Relaxed structures: TiVMoN3

In TiVMoN3 at 4.5 GPa, every Ti atom was replaced by Cr, Zr or Hf. Each began in the structure of TiVMoN3, and the atoms and the lattice relaxed at 4.5 GPa within its symmetry.

CrVMoN3 (P3m1), at 4.5 GPa, spin-polarized, relaxed in PBE (VASP) (doubtful):
{"group": "P3m1", "cell": {"a": 2.937, "c": 7.348}, "sites": [["Cr", "1b", "1/3", "2/3", 0.313], ["Mo", "1c", "2/3", "1/3", 0.6661], ["N", "1a", 0, 0, 0.4828], ["N", "1b", "1/3", "2/3", 0.852], ["N", "1c", "2/3", "1/3", 0.1715], ["V", "1a", 0, 0, 0.0146]]}

ZrVMoN3 (P3m1), at 4.5 GPa, relaxed in PBE (VASP):
{"group": "P3m1", "cell": {"a": 3.057, "c": 7.534}, "sites": [["Mo", "1c", "2/3", "1/3", 0.6727], ["N", "1a", 0, 0, 0.5083], ["N", "1b", "1/3", "2/3", 0.8452], ["N", "1c", "2/3", "1/3", 0.1453], ["V", "1a", 0, 0, 0.0031], ["Zr", "1b", "1/3", "2/3", 0.3255]]}

HfVMoN3 (P3m1), at 4.5 GPa, relaxed in PBE (VASP):
{"group": "P3m1", "cell": {"a": 3.179, "c": 7.115}, "sites": [["Hf", "1b", "1/3", "2/3", 0.3277], ["Mo", "1c", "2/3", "1/3", 0.6747], ["N", "1a", 0, 0, 0.5071], ["N", "1b", "1/3", "2/3", 0.8728], ["N", "1c", "2/3", "1/3", 0.1694], ["V", "1a", 0, 0, 0.9483]]}
